Relaxed structures: NbIn

One point defect at a time was put into NbIn: Nb vacancy; Nb-on-In antisite; N interstitial. The perfect cell has 24 atoms. Its lattice was held, and the atoms relaxed.

NbIn (I4/mmm), relaxed in r2SCAN:
{"group": "I4/mmm", "cell": {"a": 10.029, "c": 3.392}, "sites": [["In", "8h", 0.1586, 0.1586, 0.5], ["Nb", "8i", 0, 0.3427, 0]]}

NbIn (I4/mmm), relaxed in PBEsol:
{"group": "I4/mmm", "cell": {"a": 9.959, "c": 3.355}, "sites": [["In", "8h", 0.1575, 0.1575, 0.5], ["Nb", "8i", 0, 0.3434, 0]]}

A neutral Nb vacancy in NbIn (I4/mmm), 24-atom cell, relaxed in r2SCAN:
{"group": "Imm2", "cell": {"a": 10.029, "b": 10.177, "c": 10.029}, "sites": [["In", "4c", 0.156, 0, 0.155], ["In", "4c", 0.162, 0, 0.8451], ["In", "8e", 0.1558, 0.3412, 0.8334], ["In", "8e", 0.1587, 0.3347, 0.1601], ["Nb", "2b", 0, 0.5, 0.3502], ["Nb", "4c", 0.1581, 0, 0.498], ["Nb", "4d", 0, 0.1668, 0.6623], ["Nb", "4d", 0, 0.167, 0.3434], ["Nb", "8e", 0.1507, 0.3295, 0.5028]]}

A neutral Nb vacancy in NbIn (I4/mmm), 24-atom cell, relaxed in PBEsol:
{"group": "Imm2", "cell": {"a": 9.959, "b": 10.064, "c": 9.959}, "sites": [["In", "4c", 0.1548, 0.5, 0.1553], ["In", "4c", 0.1611, 0.5, 0.8463], ["In", "8e", 0.1557, 0.16, 0.8339], ["In", "8e", 0.157, 0.1644, 0.158], ["Nb", "2a", 0, 0, 0.3512], ["Nb", "4c", 0.1571, 0.5, 0.4974], ["Nb", "4d", 0, 0.3319, 0.344], ["Nb", "4d", 0, 0.334, 0.661], ["Nb", "8e", 0.1505, 0.17, 0.5041]]}

A neutral Nb-on-In antisite in NbIn (I4/mmm), 24-atom cell, relaxed in r2SCAN:
{"group": "Fmm2", "cell": {"a": 10.177, "b": 14.183, "c": 14.183}, "sites": [["In", "4a", 0, 0, 0.3383], ["In", "8c", 0, 0.1416, 0.1648], ["In", "8d", 0.1684, 0, 0.828], ["In", "8d", 0.182, 0, 0.5155], ["In", "16e", 0.1625, 0.1635, 0.665], ["Nb", "4a", 0, 0, 0], ["Nb", "8c", 0, 0.1668, 0.4932], ["Nb", "8c", 0, 0.1738, 0.8366], ["Nb", "16e", 0.1615, 0.1702, 0.9949], ["Nb", "16e", 0.1662, 0.173, 0.3365]]}

A neutral Nb-on-In antisite in NbIn (I4/mmm), 24-atom cell, relaxed in PBEsol:
{"group": "Fmm2", "cell": {"a": 10.064, "b": 14.084, "c": 14.084}, "sites": [["In", "4a", 0, 0, 0.3412], ["In", "8c", 0, 0.1334, 0.1642], ["In", "8d", 0.1716, 0, 0.8252], ["In", "8d", 0.1826, 0, 0.5192], ["In", "16e", 0.1598, 0.1648, 0.6653], ["Nb", "4a", 0, 0, 0.9966], ["Nb", "8c", 0, 0.1672, 0.4918], ["Nb", "8c", 0, 0.1723, 0.8388], ["Nb", "16e", 0.1626, 0.1706, 0.9948], ["Nb", "16e", 0.1655, 0.1738, 0.3358]]}

A neutral N interstitial in NbIn (I4/mmm), 24-atom cell, relaxed in r2SCAN:
25
Lattice="5.0144 5.0144 5.0883 -5.0144 5.0144 5.0883 -5.0144 -5.0144 5.0883" pbc="T T T"
In -1.562 1.628 1.801
In 1.608 1.667 1.855
Nb -3.38 0 3.457
In -1.565 1.629 5.115
In 1.606 1.667 5.066
Nb -4.999 -1.609 5.164
Nb -4.999 1.611 5.162
Nb -1.682 5.013 5.25
Nb 1.684 5.012 5.37
Nb -3.329 0.002 6.641
Nb 0.011 3.403 6.846
Nb 0.012 6.624 6.845
In -3.407 3.348 6.944
In -6.576 3.384 6.891
In -8.408 -1.586 8.545
Nb -5.164 -1.515 8.547
N -3.874 -0.002 8.549
Nb -5.161 1.515 8.549
In -8.41 1.586 8.548
Nb -1.535 5.014 8.549
In -1.424 1.531 8.552
In -3.409 3.35 10.155
In -6.579 3.385 10.205
Nb -1.68 5.017 11.846
In -6.436 3.485 13.637

A neutral N interstitial in NbIn (I4/mmm), 24-atom cell, relaxed in PBEsol:
25
Lattice="4.9796 4.9796 5.0318 -4.9796 4.9796 5.0318 -4.9796 -4.9796 5.0318" pbc="T T T"
In -1.527 1.597 1.789
In 1.59 1.643 1.819
In -1.533 1.596 5.048
In 1.586 1.643 5.029
Nb -4.975 -1.587 5.104
Nb -4.974 1.587 5.104
Nb -1.659 4.98 5.179
Nb 1.667 4.979 5.322
Nb -3.307 0 6.559
In -6.504 3.384 6.82
Nb -0.005 3.392 6.771
Nb -0.004 6.567 6.771
In -3.388 3.335 6.851
In -8.362 -1.566 8.449
In -8.361 1.568 8.449
Nb 1.587 4.979 8.447
Nb -5.113 -1.513 8.453
N -3.824 0 8.457
Nb -5.113 1.513 8.453
In -1.424 1.514 8.458
Nb -1.525 4.98 8.457
In -3.394 3.337 10.06
In -6.512 3.383 10.081
Nb -1.654 4.98 11.725
In -6.404 3.464 13.489
